Relaxed structures: Sc10Sb3As3

In Sc10Sb3As3, one As atom in 6 was replaced by P, Ga or Sn. All runs used one cell of 32 atoms, in which the atoms and the lattice relaxed.

Sc10Sb3As3 (P-62m), relaxed in r2SCAN:
{"group": "P-62m", "cell": {"a": 8.199, "c": 5.814}, "sites": [["As", "3g", 0, 0.6187, 0.5], ["Sb", "3f", 0, 0.3896, 0], ["Sc", "3f", 0, 0.7525, 0], ["Sc", "3g", 0, 0.2481, 0.5], ["Sc", "4h", "1/3", "2/3", 0.258]]}

Sc10Sb3As3 (P-62m), relaxed in PBEsol:
{"group": "P-62m", "cell": {"a": 8.122, "c": 5.73}, "sites": [["As", "3g", 0, 0.3832, 0.5], ["Sb", "3f", 0, 0.6085, 0], ["Sc", "3f", 0, 0.2461, 0], ["Sc", "3g", 0, 0.7524, 0.5], ["Sc", "4h", "1/3", "2/3", 0.2584]]}

Sc10Sb3As3 (P-62m), relaxed in HSE06:
{"group": "P-62m", "cell": {"a": 8.167, "c": 5.81}, "sites": [["As", "3g", 0, 0.3837, 0.5], ["Sb", "3f", 0, 0.6091, 0], ["Sc", "3f", 0, 0.2469, 0], ["Sc", "3g", 0, 0.752, 0.5], ["Sc", "4h", "1/3", "2/3", 0.2576]]}

Sc10Sb3As3 (P-62m), relaxed in HSE12s:
{"group": "P-62m", "cell": {"a": 8.169, "c": 5.815}, "sites": [["As", "3g", 0, 0.3839, 0.5], ["Sb", "3f", 0, 0.609, 0], ["Sc", "3f", 0, 0.2469, 0], ["Sc", "3g", 0, 0.7519, 0.5], ["Sc", "4h", "1/3", "2/3", 0.2574]]}

P substituting for As in Sc10Sb3As3 (P-62m), 1 in 6, relaxed in r2SCAN:
{"group": "Amm2", "cell": {"a": 11.615, "b": 14.157, "c": 8.19}, "sites": [["As", "2b", 0.5, 0, 0.3817], ["As", "4d", 0, 0.1905, 0.8103], ["As", "4e", 0.5, 0.1907, 0.809], ["P", "2a", 0, 0, 0.3797], ["Sb", "4c", 0.2507, 0, 0.6106], ["Sb", "8f", 0.2494, 0.1952, 0.1946], ["Sc", "2a", 0, 0, 0.7485], ["Sc", "2b", 0.5, 0, 0.7513], ["Sc", "4c", 0.2449, 0, 0.2487], ["Sc", "4d", 0, 0.1223, 0.1271], ["Sc", "4e", 0.5, 0.1237, 0.1236], ["Sc", "8f", 0.1201, 0.1645, 0.499], ["Sc", "8f", 0.2494, 0.1235, 0.8769], ["Sc", "8f", 0.3788, 0.167, 0.4995]]}

P substituting for As in Sc10Sb3As3 (P-62m), 1 in 6, relaxed in PBEsol:
{"group": "Amm2", "cell": {"a": 11.446, "b": 14.023, "c": 8.112}, "sites": [["As", "2a", 0, 0, 0.3835], ["As", "4d", 0, 0.1917, 0.808], ["As", "4e", 0.5, 0.1914, 0.8094], ["P", "2b", 0.5, 0, 0.3819], ["Sb", "4c", 0.2491, 0, 0.6088], ["Sb", "8f", 0.2507, 0.1962, 0.1956], ["Sc", "2a", 0, 0, 0.7519], ["Sc", "2b", 0.5, 0, 0.7486], ["Sc", "4c", 0.2549, 0, 0.2474], ["Sc", "4d", 0, 0.1235, 0.1234], ["Sc", "4e", 0.5, 0.122, 0.127], ["Sc", "8f", 0.121, 0.167, 0.4995], ["Sc", "8f", 0.2506, 0.1229, 0.8775], ["Sc", "8f", 0.3801, 0.1645, 0.4989]]}

P substituting for As in Sc10Sb3As3 (P-62m), 1 in 6, relaxed in HSE06:
{"group": "Amm2", "cell": {"a": 11.608, "b": 14.096, "c": 8.159}, "sites": [["As", "2b", 0.5, 0, 0.3844], ["As", "4d", 0, 0.1918, 0.809], ["As", "4e", 0.5, 0.1918, 0.8077], ["P", "2a", 0, 0, 0.3819], ["Sb", "4c", 0.2514, 0, 0.6095], ["Sb", "8f", 0.249, 0.1959, 0.1953], ["Sc", "2a", 0, 0, 0.7483], ["Sc", "2b", 0.5, 0, 0.751], ["Sc", "4c", 0.2442, 0, 0.2484], ["Sc", "4d", 0, 0.1224, 0.127], ["Sc", "4e", 0.5, 0.1236, 0.1236], ["Sc", "8f", 0.1202, 0.1639, 0.499], ["Sc", "8f", 0.2497, 0.1233, 0.8773], ["Sc", "8f", 0.3786, 0.1674, 0.4994]]}

Ga substituting for As in Sc10Sb3As3 (P-62m), 1 in 6, relaxed in r2SCAN:
{"group": "Amm2", "cell": {"a": 11.712, "b": 14.204, "c": 8.187}, "sites": [["As", "2a", 0, 0, 0.3813], ["As", "4d", 0, 0.1908, 0.809], ["As", "4e", 0.5, 0.1909, 0.81], ["Ga", "2b", 0.5, 0, 0.392], ["Sb", "4c", 0.255, 0, 0.6062], ["Sb", "8f", 0.2488, 0.195, 0.1947], ["Sc", "2a", 0, 0, 0.7514], ["Sc", "2b", 0.5, 0, 0.7571], ["Sc", "4c", 0.2481, 0, 0.2429], ["Sc", "4d", 0, 0.1245, 0.1239], ["Sc", "4e", 0.5, 0.1217, 0.1261], ["Sc", "8f", 0.1205, 0.1653, 0.5007], ["Sc", "8f", 0.2462, 0.1228, 0.8752], ["Sc", "8f", 0.3791, 0.1686, 0.4999]]}

Ga substituting for As in Sc10Sb3As3 (P-62m), 1 in 6, relaxed in PBEsol:
{"group": "Amm2", "cell": {"a": 11.533, "b": 14.077, "c": 8.115}, "sites": [["As", "2a", 0, 0, 0.383], ["As", "4d", 0, 0.1917, 0.8083], ["As", "4e", 0.5, 0.1918, 0.8086], ["Ga", "2b", 0.5, 0, 0.3933], ["Sb", "4c", 0.2553, 0, 0.6046], ["Sb", "8f", 0.2487, 0.1958, 0.1956], ["Sc", "2a", 0, 0, 0.752], ["Sc", "2b", 0.5, 0, 0.7583], ["Sc", "4c", 0.247, 0, 0.2419], ["Sc", "4d", 0, 0.1241, 0.1237], ["Sc", "4e", 0.5, 0.1218, 0.1252], ["Sc", "8f", 0.1204, 0.1653, 0.5008], ["Sc", "8f", 0.2467, 0.1222, 0.8759], ["Sc", "8f", 0.3791, 0.169, 0.5]]}

Ga substituting for As in Sc10Sb3As3 (P-62m), 1 in 6, relaxed in HSE06:
{"group": "Amm2", "cell": {"a": 11.71, "b": 14.146, "c": 8.162}, "sites": [["As", "2a", 0, 0, 0.3834], ["As", "4d", 0, 0.1921, 0.8079], ["As", "4e", 0.5, 0.1918, 0.8089], ["Ga", "2b", 0.5, 0, 0.3927], ["Sb", "4c", 0.2546, 0, 0.6056], ["Sb", "8f", 0.2486, 0.1956, 0.1952], ["Sc", "2a", 0, 0, 0.7507], ["Sc", "2b", 0.5, 0, 0.7579], ["Sc", "4c", 0.2471, 0, 0.2427], ["Sc", "4d", 0, 0.1247, 0.124], ["Sc", "4e", 0.5, 0.1217, 0.1254], ["Sc", "8f", 0.1207, 0.1652, 0.5008], ["Sc", "8f", 0.2456, 0.1226, 0.8756], ["Sc", "8f", 0.3789, 0.1686, 0.4999]]}

Sn substituting for As in Sc10Sb3As3 (P-62m), 1 in 6, relaxed in r2SCAN:
{"group": "Amm2", "cell": {"a": 11.709, "b": 14.289, "c": 8.218}, "sites": [["As", "2a", 0, 0, 0.3809], ["As", "4d", 0, 0.1906, 0.8098], ["As", "4e", 0.5, 0.191, 0.8075], ["Sb", "4c", 0.2532, 0, 0.6082], ["Sb", "8f", 0.2479, 0.1942, 0.1951], ["Sc", "2a", 0, 0, 0.753], ["Sc", "2b", 0.5, 0, 0.7608], ["Sc", "4c", 0.2436, 0, 0.2435], ["Sc", "4d", 0, 0.1247, 0.1247], ["Sc", "4e", 0.5, 0.1266, 0.1194], ["Sc", "8f", 0.1203, 0.1654, 0.5013], ["Sc", "8f", 0.2466, 0.1236, 0.8748], ["Sc", "8f", 0.3773, 0.1715, 0.5017], ["Sn", "2b", 0.5, 0, 0.388]]}

Sn substituting for As in Sc10Sb3As3 (P-62m), 1 in 6, relaxed in PBEsol:
{"group": "Amm2", "cell": {"a": 11.536, "b": 14.154, "c": 8.143}, "sites": [["As", "2a", 0, 0, 0.3829], ["As", "4d", 0, 0.1916, 0.8091], ["As", "4e", 0.5, 0.192, 0.8062], ["Sb", "4c", 0.2535, 0, 0.6064], ["Sb", "8f", 0.2478, 0.195, 0.1962], ["Sc", "2a", 0, 0, 0.7535], ["Sc", "2b", 0.5, 0, 0.7616], ["Sc", "4c", 0.2431, 0, 0.2423], ["Sc", "4d", 0, 0.1244, 0.1245], ["Sc", "4e", 0.5, 0.1265, 0.1186], ["Sc", "8f", 0.1202, 0.1654, 0.5013], ["Sc", "8f", 0.247, 0.123, 0.8755], ["Sc", "8f", 0.3773, 0.1717, 0.5016], ["Sn", "2b", 0.5, 0, 0.389]]}

Sn substituting for As in Sc10Sb3As3 (P-62m), 1 in 6, relaxed in HSE06:
{"group": "Amm2", "cell": {"a": 11.704, "b": 14.225, "c": 8.191}, "sites": [["As", "2a", 0, 0, 0.3827], ["As", "4d", 0, 0.1921, 0.8087], ["As", "4e", 0.5, 0.1919, 0.8064], ["Sb", "4c", 0.2535, 0, 0.6072], ["Sb", "8f", 0.2475, 0.1948, 0.1957], ["Sc", "2a", 0, 0, 0.7526], ["Sc", "2b", 0.5, 0, 0.7609], ["Sc", "4c", 0.243, 0, 0.2435], ["Sc", "4d", 0, 0.125, 0.1248], ["Sc", "4e", 0.5, 0.1264, 0.119], ["Sc", "8f", 0.1205, 0.1649, 0.5014], ["Sc", "8f", 0.2468, 0.1234, 0.8752], ["Sc", "8f", 0.3771, 0.1718, 0.5016], ["Sn", "2b", 0.5, 0, 0.3888]]}

Sn substituting for As in Sc10Sb3As3 (P-62m), 1 in 6, relaxed in HSE12s:
{"group": "Amm2", "cell": {"a": 11.713, "b": 14.231, "c": 8.194}, "sites": [["As", "2a", 0, 0, 0.3831], ["As", "4d", 0, 0.1922, 0.8086], ["As", "4e", 0.5, 0.1921, 0.8064], ["Sb", "4c", 0.2533, 0, 0.6071], ["Sb", "8f", 0.2476, 0.1949, 0.1958], ["Sc", "2a", 0, 0, 0.7527], ["Sc", "2b", 0.5, 0, 0.7609], ["Sc", "4c", 0.2434, 0, 0.2433], ["Sc", "4d", 0, 0.1249, 0.1248], ["Sc", "4e", 0.5, 0.1264, 0.119], ["Sc", "8f", 0.1206, 0.1651, 0.5014], ["Sc", "8f", 0.2468, 0.1234, 0.8752], ["Sc", "8f", 0.377, 0.1716, 0.5016], ["Sn", "2b", 0.5, 0, 0.389]]}
